Cd3Cu2ZnO6 (C2)

This crystal was built from Mg5ZnO6 (P-4m2; itself made from MgO by substitution) by replacing 60% of the Mg by Cd in an ordered pattern, then replacing Mg by Cu.

Method
PBEsol: plane-wave DFT, gave the structure
MACE-MPA-0: machine-learned potential, relaxed for itself
HSE06: hybrid DFT, relaxed for itself

Computing times, on virtual CPUs of a shared AMD EPYC server
Method | k-points | One run
PBEsol | 6×6×6 | 2.3 min on 2 CPUs
HSE06 | 6×6×6 | 4.6 min on 16 CPUs
MACE-MPA-0 | n/a | under 1 s on 1 CPU
One run is the wall time to compute the 12-atom cell from scratch, at fixed geometry with those k-points, plus any analysis of its bands, orbitals and charges, which differs between methods.

PBEsol often misses the gap of magnetic compounds like this one. Bulk Cd3Cu2ZnO6 was computed with parallel spins. At its relaxed geometry under PBEsol, one antiparallel start ends about 15 meV per magnetic atom higher, and no other order was tried.

Structure
data_Cd3Cu2ZnO6
_symmetry_space_group_name_H-M 'C2'
_symmetry_Int_Tables_number 5
_cell_length_a 8.178
_cell_length_b 8.395
_cell_length_c 5.804
_cell_angle_alpha 90
_cell_angle_beta 93.55
_cell_angle_gamma 90
loop_
_atom_site_label
_atom_site_fract_x
_atom_site_fract_y
_atom_site_fract_z
O1 0.1393 0.3868 0.2303
O2 0 0.967 0
O3 0.3864 0.1388 0.2206
O4 0 0.98 0.5
Cd1 0.1237 0.1272 0.253
Cu1 0.3824 0.3697 0.2386
Cd2 0 0.4962 0.5
Zn1 0 0.5117 0

Properties
Property | PBEsol | MACE-MPA-0 | HSE06
Formation energy (eV/atom) | −0.757 | −0.915 | −0.849
Spin moment per atom (μB) | 0.14 | n/a | 0.17
Volume per atom (Å³) | 16.57 | 17.51 | 16.48
Bulk modulus (GPa) | n/a | 78 | n/a

It has no band gap in PBEsol, and the states at the Fermi level are mainly Cu d and O p. r2SCAN in a DFT program has no result, as its relaxation didn't settle in 14 steps.

Stability
At 0 K, PBEsol finds no imaginary vibration at the zone centre.